Magnetic moments of Gd2RuAgO6 (P21/c)

The starting structure is that of NaNd2RuO6 (P21/c), with Nd replaced by Gd, and Na replaced by Ag.

Method
VASP relaxed the atoms and the lattice in PBE+U, with PBE PAW potentials (O, Ru_pv, Ag, Gd), a 520 eV cutoff, Gaussian smearing of 0.05 eV, U = 6 eV on Gd f and 5×4×3 k-points along the computed cell's own vectors. The spins are collinear and spin–orbit coupling is left out, so no moment has an orbital part. An atom's moment is the part within a sphere round it, so the atoms' moments needn't add up to the cell's. In a test, a search of spin orders like the one below ended with antiparallel spins for three in four known antiferromagnets, and with parallel ones for seven in eight ferromagnets.

Computing times, on virtual CPUs of a shared Intel Xeon server
Method | k-points | Work | Runs | Total CPU time
PBE+U (VASP) | 5×4×3 | 1 cell of 20 atoms, relaxed | 11 | 26 h
A total includes any relaxation, mostly from another method's geometry, and further runs for band edges, spin states, other properties or references, whose cells and meshes can differ.

The PBE+U formation energy is against the pure elements, each relaxed by the same method. It includes the fitted corrections of Wang et al. (2021) that the Materials Project uses: −0.687 eV for each O. In a test on known compounds, such values lay typically 0.05 eV per atom from measured enthalpies, and over 0.18 in one case of ten. It doesn't show whether the crystal is stable against other compounds.

Results
Net spin moment of the 20-atom cell: PBE+U gives 0.00 μB
Formation energy: PBE+U gives −2.478 eV/atom
Volume: PBE+U gives 13.37 Å³ per atom

In PBE+U the state given has antiparallel spins that cancel, and a gap at the computed k-points. Its spins started with sizes of 2 μB on Ru and 7 μB on Gd. The crystal was first relaxed from a start with parallel spins, and two other patterns of signs were then tried at that geometry. The lower lay 5 meV per atom of Gd or Ru below the first state, so it was relaxed in its turn and is the one given. The first had parallel spins, with a net moment of 34.00 μB for this cell. So small a difference leaves the true order open. The relaxation kept the symmetry of the atoms and their starting spins. Any distortions of under 0.02 Å were then averaged out.

Structure
The crystal is monoclinic (P21/c). Its 20-atom cell in fractional coordinates:
a, b, c = 5.488, 5.945, 9.667 Å; α, β, γ = 90°, 122.03°, 90°
O 0.7544 0.7321 0.5998
O 0.2456 0.2321 0.9002
O 0.2456 0.2679 0.4002
O 0.7544 0.7679 0.0998
O 0.5691 0.088 0.7147
O 0.4309 0.588 0.7853
O 0.4309 0.912 0.2853
O 0.5691 0.412 0.2147
O 0.8435 0.332 0.0456
O 0.1565 0.832 0.4544
O 0.1565 0.668 0.9544
O 0.8435 0.168 0.5456
Ru 0.5 0.5 0
Ru 0.5 0 0.5
Ag 0 0 0
Ag 0 0.5 0.5
Gd 0.7898 0.4358 0.7634
Gd 0.2102 0.9358 0.7366
Gd 0.2102 0.5642 0.2366
Gd 0.7898 0.0642 0.2634

Spin moments in μB, in the same order of atoms:
PBE+U: −0.09 0.09 −0.09 0.09 −0.08 0.08 −0.08 0.08 0.12 −0.12 0.12 −0.12 1.88 −1.88 0.05 −0.05 6.84 −6.84 6.84 −6.84